Relaxed structures: RhPd12Ag3

One point defect at a time was put into RhPd12Ag3: Pd vacancy (site 2 of 5); Pd vacancy (site 4 of 5); Ag vacancy (site 2 of 2). The perfect cell has 32 atoms. Its lattice was held, and the atoms relaxed.

A neutral Pd vacancy (site 2 of 5) in RhPd12Ag3 (P4/mmm), 32-atom cell, spin-polarized, relaxed in r2SCAN:
{"group": "I4/mmm", "cell": {"a": 5.564, "c": 31.591}, "sites": [["Ag", "4c", 0, 0.5, 0], ["Ag", "8g", 0, 0.5, 0.1254], ["Pd", "2a", 0, 0, 0], ["Pd", "4e", 0, 0, 0.1258], ["Pd", "4e", 0, 0, 0.2503], ["Pd", "4e", 0, 0, 0.3744], ["Pd", "16m", 0.248, 0.248, 0.4378], ["Pd", "16m", 0.2498, 0.2498, 0.1894], ["Rh", "4d", 0, 0.5, 0.25]]}

A neutral Pd vacancy (site 2 of 5) in RhPd12Ag3 (P4/mmm), 32-atom cell, spin-polarized, relaxed in PBEsol:
{"group": "I4/mmm", "cell": {"a": 5.512, "c": 31.248}, "sites": [["Ag", "4c", 0, 0.5, 0], ["Ag", "8g", 0, 0.5, 0.1256], ["Pd", "2a", 0, 0, 0], ["Pd", "4e", 0, 0, 0.1255], ["Pd", "4e", 0, 0, 0.2502], ["Pd", "4e", 0, 0, 0.3747], ["Pd", "16m", 0.248, 0.248, 0.4378], ["Pd", "16m", 0.2499, 0.2499, 0.1894], ["Rh", "4d", 0, 0.5, 0.25]]}

A neutral Pd vacancy (site 4 of 5) in RhPd12Ag3 (P4/mmm), 32-atom cell, spin-polarized, relaxed in r2SCAN:
31
Lattice="-3.9342 3.9342 0 -3.9342 -3.9342 0 0 -3.9342 15.7953" pbc="T T T"
Rh -3.934 -3.935 0.04
Rh -3.934 0 0.04
Pd -5.819 -1.967 0.066
Pd -2.049 -1.967 0.066
Pd -5.901 0 1.904
Pd -1.967 0 1.904
Pd -3.934 1.967 1.892
Ag -3.934 -3.873 3.848
Ag -3.934 -0.061 3.848
Pd -5.927 -1.967 3.862
Pd -1.941 -1.967 3.862
Pd -3.934 -1.967 5.87
Pd -5.901 0 5.866
Pd -1.967 0 5.866
Pd -3.934 1.967 5.873
Ag -3.934 -3.934 7.879
Pd -5.904 -1.967 7.882
Pd -1.964 -1.967 7.882
Ag -3.934 0 7.879
Pd -3.934 -5.901 9.896
Pd -5.901 -3.934 9.891
Pd -1.967 -3.934 9.891
Pd -3.934 -1.967 9.882
Ag -3.934 -3.925 11.899
Pd -5.902 -1.967 11.907
Pd -1.967 -1.967 11.907
Ag -3.934 -0.009 11.899
Pd -3.934 -5.901 13.91
Pd -5.901 -3.934 13.929
Pd -1.967 -3.934 13.929
Pd -3.934 -1.967 13.957

A neutral Pd vacancy (site 4 of 5) in RhPd12Ag3 (P4/mmm), 32-atom cell, spin-polarized, relaxed in PBEsol:
31
Lattice="-3.8978 3.8978 0 -3.8978 -3.8978 0 0 -3.8978 15.6242" pbc="T T T"
Rh -3.898 -3.897 0.039
Rh -3.898 -0.001 0.039
Pd -5.779 -1.949 0.071
Pd -2.017 -1.949 0.071
Pd -5.847 0 1.886
Pd -1.949 0 1.886
Pd -3.898 1.949 1.884
Ag -3.898 -3.839 3.803
Pd -5.87 -1.949 3.826
Pd -1.926 -1.949 3.826
Ag -3.898 -0.059 3.803
Pd -3.898 -1.949 5.807
Pd -5.847 0 5.799
Pd -1.949 0 5.799
Pd -3.898 1.949 5.812
Ag -3.898 -3.898 7.793
Pd -5.849 -1.949 7.795
Pd -1.947 -1.949 7.795
Ag -3.898 0 7.793
Pd -3.898 -5.847 9.785
Pd -5.847 -3.898 9.783
Pd -1.949 -3.898 9.783
Pd -3.898 -1.949 9.775
Ag -3.898 -3.892 11.773
Pd -5.847 -1.949 11.77
Pd -1.949 -1.949 11.77
Ag -3.898 -0.006 11.773
Pd -3.898 -5.847 13.76
Pd -5.847 -3.898 13.784
Pd -1.949 -3.898 13.784
Pd -3.898 -1.949 13.787

A neutral Ag vacancy (site 2 of 2) in RhPd12Ag3 (P4/mmm), 32-atom cell, spin-polarized, relaxed in r2SCAN:
{"group": "I4mm", "cell": {"a": 5.564, "c": 31.591}, "sites": [["Ag", "2a", 0, 0, 0.249], ["Ag", "2a", 0, 0, 0.3759], ["Ag", "2a", 0, 0, 0.624], ["Ag", "2a", 0, 0, 0.7477], ["Ag", "2a", 0, 0, 0.8763], ["Pd", "4b", 0, 0.5, 0.0015], ["Pd", "4b", 0, 0.5, 0.1236], ["Pd", "4b", 0, 0.5, 0.2483], ["Pd", "4b", 0, 0.5, 0.3765], ["Pd", "8c", 0.2454, 0.2454, 0.1845], ["Pd", "8c", 0.2464, 0.2464, 0.0625], ["Pd", "8c", 0.2494, 0.2494, 0.8123], ["Pd", "8c", 0.2496, 0.2496, 0.4407], ["Rh", "2a", 0, 0, 0.0014], ["Rh", "2a", 0, 0, 0.5019]]}

A neutral Ag vacancy (site 2 of 2) in RhPd12Ag3 (P4/mmm), 32-atom cell, spin-polarized, relaxed in PBEsol:
{"group": "I4mm", "cell": {"a": 5.512, "c": 31.248}, "sites": [["Ag", "2a", 0, 0, 0.2489], ["Ag", "2a", 0, 0, 0.3759], ["Ag", "2a", 0, 0, 0.624], ["Ag", "2a", 0, 0, 0.7477], ["Ag", "2a", 0, 0, 0.8763], ["Pd", "4b", 0, 0.5, 0.0018], ["Pd", "4b", 0, 0.5, 0.1239], ["Pd", "4b", 0, 0.5, 0.2483], ["Pd", "4b", 0, 0.5, 0.3761], ["Pd", "8c", 0.2456, 0.2456, 0.1846], ["Pd", "8c", 0.2461, 0.2461, 0.0627], ["Pd", "8c", 0.2494, 0.2494, 0.8122], ["Pd", "8c", 0.2496, 0.2496, 0.4405], ["Rh", "2a", 0, 0, 0.0014], ["Rh", "2a", 0, 0, 0.5018]]}
